Relaxed structures: La2O

In La2O, a fraction x of the O atoms was replaced by Se. Every composition used one cell of 12 atoms with 4 of these sites, and the atoms and the lattice relaxed.

La2O (Cmc21), relaxed in r2SCAN:
{"group": "Cmc2_1", "cell": {"a": 3.79, "b": 6.571, "c": 12.53}, "sites": [["La", "4a", 0, 0.0001, 0.9744], ["La", "4a", 0, 0.3331, 0.2583], ["O", "4a", 0, 0.3333, 0.8669]]}

La2O (Cmc21), relaxed in PBEsol:
{"group": "Cmc2_1", "cell": {"a": 3.711, "b": 6.427, "c": 12.355}, "sites": [["La", "4a", 0, 0.0002, 0.5232], ["La", "4a", 0, 0.3331, 0.2431], ["O", "4a", 0, 0.3334, 0.6341]]}

La8SeO3 (Cm), relaxed in PBEsol:
{"group": "Cm", "cell": {"a": 25.894, "b": 3.737, "c": 6.785, "beta": 103.1}, "sites": [["La", "2a", 0.1296, 0.5, 0.9491], ["La", "2a", 0.1329, 0, 0.4559], ["La", "2a", 0.2331, 0, 0.2046], ["La", "2a", 0.2379, 0.5, 0.7209], ["La", "2a", 0.3671, 0.5, 0.5129], ["La", "2a", 0.3751, 0, 0.0939], ["La", "2a", 0.4924, 0, 0.4765], ["La", "2a", 0.4988, 0.5, 0.0597], ["O", "2a", 0.1827, 0.5, 0.3279], ["O", "2a", 0.1835, 0, 0.8256], ["O", "2a", 0.4325, 0.5, 0.2873], ["Se", "2a", 0.4337, 0, 0.7848]]}

La4SeO (Cm), relaxed in PBEsol:
{"group": "Cm", "cell": {"a": 25.989, "b": 3.863, "c": 7.241, "beta": 106.12}, "sites": [["La", "2a", 0.1235, 0, 0.7593], ["La", "2a", 0.1274, 0.5, 0.3362], ["La", "2a", 0.24, 0.5, 0.7293], ["La", "2a", 0.2427, 0, 0.3239], ["La", "2a", 0.3711, 0.5, 0.2343], ["La", "2a", 0.3783, 0, 0.666], ["La", "2a", 0.4877, 0, 0.4938], ["La", "2a", 0.4948, 0.5, 0.922], ["O", "2a", 0.1818, 0, 0.5396], ["O", "2a", 0.4311, 0.5, 0.576], ["Se", "2a", 0.1867, 0.5, 0.0386], ["Se", "2a", 0.4342, 0, 0.0802]]}

La8Se3O (Cm), relaxed in PBEsol:
{"group": "Cm", "cell": {"a": 27.098, "b": 3.97, "c": 7.163, "beta": 104.45}, "sites": [["La", "2a", 0.0009, 0.5, 0.4746], ["La", "2a", 0.0024, 0, 0.9846], ["La", "2a", 0.1264, 0, 0.7597], ["La", "2a", 0.1305, 0.5, 0.3393], ["La", "2a", 0.2365, 0.5, 0.7177], ["La", "2a", 0.2402, 0, 0.3051], ["La", "2a", 0.3647, 0.5, 0.194], ["La", "2a", 0.3653, 0, 0.6931], ["O", "2a", 0.181, 0, 0.5276], ["Se", "2a", 0.1852, 0.5, 0.032], ["Se", "2a", 0.4325, 0, 0.0838], ["Se", "2a", 0.4334, 0.5, 0.5876]]}

La2Se (Cmc21), relaxed in r2SCAN:
{"group": "Cmc2_1", "cell": {"a": 4.164, "b": 7.215, "c": 13.937}, "sites": [["La", "4a", 0, 0.0006, 0.9977], ["La", "4a", 0, 0.3329, 0.2357], ["Se", "4a", 0, 0.3338, 0.8662]]}

La2Se (Cmc21), relaxed in PBEsol:
{"group": "Cmc2_1", "cell": {"a": 4.084, "b": 7.074, "c": 13.729}, "sites": [["La", "4a", 0, 0.0001, 0.0029], ["La", "4a", 0, 0.3335, 0.2634], ["Se", "4a", 0, 0.3332, 0.6341]]}
